Relaxed structures: HfPtSe2Te2

Hydrostatic pressure was applied to HfPtSe2Te2. The atoms and the lattice relaxed at each pressure.

HfPtSe2Te2 (P2/m), unstable to distortion according to a learned potential, relaxed in r2SCAN (VASP):
{"group": "P2/m", "cell": {"a": 6.447, "b": 3.863, "c": 6.502, "beta": 90.61}, "sites": [["Hf", "1a", 0, 0, 0], ["Pt", "1e", 0.5, 0.5, 0], ["Se", "2m", 0.3506, 0, 0.7876], ["Te", "2n", 0.1788, 0.5, 0.2769]]}

HfPtSe2Te2 (P2/m), at 1.5 GPa, relaxed in r2SCAN (VASP):
{"group": "P2/m", "cell": {"a": 6.214, "b": 3.84, "c": 6.388, "beta": 90.96}, "sites": [["Hf", "1a", 0, 0, 0], ["Pt", "1f", 0, 0.5, 0.5], ["Se", "2m", 0.2234, 0, 0.65], ["Te", "2n", 0.2913, 0.5, 0.1788]]}

HfPtSe2Te2 (P2/m), at 3 GPa, relaxed in r2SCAN (VASP):
{"group": "P2/m", "cell": {"a": 6.062, "b": 3.821, "c": 6.333, "beta": 91.24}, "sites": [["Hf", "1a", 0, 0, 0], ["Pt", "1f", 0, 0.5, 0.5], ["Se", "2m", 0.2299, 0, 0.6502], ["Te", "2n", 0.3, 0.5, 0.1785]]}

HfPtSe2Te2 (P2/m), at 6 GPa, relaxed in r2SCAN (VASP):
{"group": "P2/m", "cell": {"a": 5.908, "b": 3.783, "c": 6.219, "beta": 91.82}, "sites": [["Hf", "1a", 0, 0, 0], ["Pt", "1f", 0, 0.5, 0.5], ["Se", "2m", 0.2385, 0, 0.6505], ["Te", "2n", 0.3109, 0.5, 0.1782]]}
